Tetragonal W3Mo2Ge4Si6 from first principles

The starting structure is that of WSi2 (I4/mmm), with 2/5 of the W replaced by Mo and 2/5 of the Si replaced by Ge in one ordered arrangement.

The geometry is from PBE (VASP, 500 eV cutoff) under symmetry constraints. Values from the machine-learned potential PET-OMat-S and rSCAN (VASP) follow a separate relaxation.

Computing times, on virtual CPUs of a shared server
Method | k-points | One run
PBE (VASP) | 9×9×9 | 4.1 min on 8 CPUs
rSCAN (VASP) | 9×9×9 | 7.1 min on 16 CPUs
PET-OMat-S | n/a | under 1 s on 1 CPU
One run is the wall time to compute the 15-atom cell from scratch, at fixed geometry with those k-points, plus any analysis of its bands, orbitals and charges, which differs between methods.

The density of states is a broadened average over interpolated bands, and can be 20% or more from the value at the Fermi level itself.

data_W3Mo2Ge4Si6
_symmetry_space_group_name_H-M 'I4mm'
_symmetry_Int_Tables_number 107
_cell_length_a 3.272
_cell_length_b 3.272
_cell_length_c 40.245
_cell_angle_alpha 90
_cell_angle_beta 90
_cell_angle_gamma 90
loop_
_atom_site_label
_atom_site_fract_x
_atom_site_fract_y
_atom_site_fract_z
Si1 0 0 0.1345
Si2 0 0 0.6669
Si3 0 0 0.2681
Si4 0 0 0.3318
Si5 0 0 0.933
Si6 0 0 0.4654
Ge1 0 0 0.069
Ge2 0 0 0.733
Ge3 0 0 0.8669
Ge4 0 0 0.5315
Mo1 0 0 0.6023
Mo2 0 0 0.8
W1 0 0 0.9976
W2 0 0 0.1993
W3 0 0 0.4006

At 0 K, PET-OMat-S finds no imaginary vibration in a supercell of 60 atoms.

Formation energy (eV/atom): PBE gives −0.224, PET-OMat-S gives −0.217
Bulk modulus (GPa): PET-OMat-S gives 182
Density of states within 0.4 eV of E_F (states/eV per atom): PBE gives 0.20, rSCAN gives 0.15